Relaxed structures: Na6SbBi

One point defect at a time was put into Na6SbBi: Na vacancy (next to 1 Bi, 7 Na and 3 Sb); O interstitial. The perfect cell has 24 atoms. Its lattice was held, and the atoms relaxed.

A neutral Na vacancy (next to 1 Bi, 7 Na and 3 Sb) in Na6SbBi (P-6m2), 24-atom cell, spin-polarized, relaxed in PBEsol (VASP):
{"group": "P31m", "cell": {"a": 9.292, "c": 9.547}, "sites": [["Bi", "1a", 0, 0, 0.988], ["Bi", "2b", "1/3", "2/3", 0.0072], ["Na", "1a", 0, 0, 0.6396], ["Na", "2b", "1/3", "2/3", 0.3394], ["Na", "2b", "1/3", "2/3", 0.6681], ["Na", "3c", 0, 0.3131, 0.4801], ["Na", "3c", 0, 0.3377, 0.9956], ["Na", "3c", 0, 0.6705, 0.8331], ["Na", "3c", 0, 0.6961, 0.1857], ["Sb", "3c", 0, 0.647, 0.5083]]}

A neutral O interstitial in Na6SbBi (P-6m2), 24-atom cell, relaxed in PBEsol (VASP):
25
Lattice="0 4.646 8.0471 0 4.646 -8.0471 -9.5474 0 0" pbc="T T T"
Na -6.337 3.37 -5.639
Bi -9.49 3.105 -5.325
Na -3.111 2.912 -5.032
Na -7.878 1.7 -2.883
Na -0.289 4.718 -2.663
Sb -4.688 1.527 -2.607
Na -5.048 4.61 -2.586
Na -1.493 1.397 -2.227
Bi -9.49 3.128 0.027
Na -3.111 3.478 0.006
Na -7.878 5.945 0.031
Sb -4.688 6.27 0.019
Na -4.61 0.043 0.075
Na -6.337 2.723 0.099
Na -1.493 6.665 0.096
Na -8.308 0.114 0.197
O -6.266 0.859 1.487
Na -1.561 1.197 2.072
Sb -4.736 1.575 2.727
Na -5.048 4.747 2.7
Na -0.289 4.626 2.755
Na -7.948 1.667 2.887
Na -3.087 3.117 5.398
Bi -9.429 3.182 5.512
Na -6.274 3.21 5.56
